Computed properties of TaWRu2 (Cmmm)

TaWRu2 was modelled from TaNbRu2 (Cmmm; itself made from NbRu by substitution) by replacing Nb by W.

We optimised the atoms and lattice with plane-wave r2SCAN in VASP, keeping the symmetry. For comparison we relaxed it with the machine-learned potential PET-OMAD-S.

Computing times, on virtual CPUs of a shared server
Method | k-points | One run
r2SCAN (VASP) | 9×9×13 | not given
r2SCAN (GPAW) | 9×9×13 | 2.1 min on 8 CPUs
TPSS (Quantum ESPRESSO) | 9×9×13 | not given
PET-OMAD-S | n/a | under 1 s on 1 CPU
One run is the wall time to compute the 4-atom cell from scratch, at fixed geometry with those k-points, plus any analysis of its bands, orbitals and charges, which differs between methods.

A machine-learned potential finds that this structure, once disturbed, distorts and gains at least 24 meV per atom. The density of states is a broadened average over interpolated bands, and can be 20% or more from the value at the Fermi level itself. The Fermi velocity is from interpolated bands, which at times puts it 10 to 20% too low.

The crystal is orthorhombic (Cmmm). Its primitive cell in POSCAR format:
TaWRu2
1.0
2.9148 -3.5821 0
2.9148 3.5821 0
0 0 2.9322
W Ru Ta
1 2 1
Direct
0 0 0
0 0.5 0.5
0.5 0 0.5
0.5 0.5 0

Property | r2SCAN | PET-OMAD-S
Formation energy (eV/atom) | −0.064 | −0.063
Volume per atom (Å³) | 15.31 | 14.99
Bulk modulus (GPa) | n/a | 283
Density of states at E_F (states/eV per atom) | 0.99 | n/a
Highest phonon at Γ (cm⁻¹) | n/a | 223
Mean Fermi velocity (10⁵ m/s) | 4.8 | n/a

It has no band gap in r2SCAN, and the states at the Fermi level are mainly Ru d and W d.

At 0 K, local-orbital PW91 in the program SIESTA finds it unstable, with imaginary vibration at the zone centre (down to 62i cm⁻¹).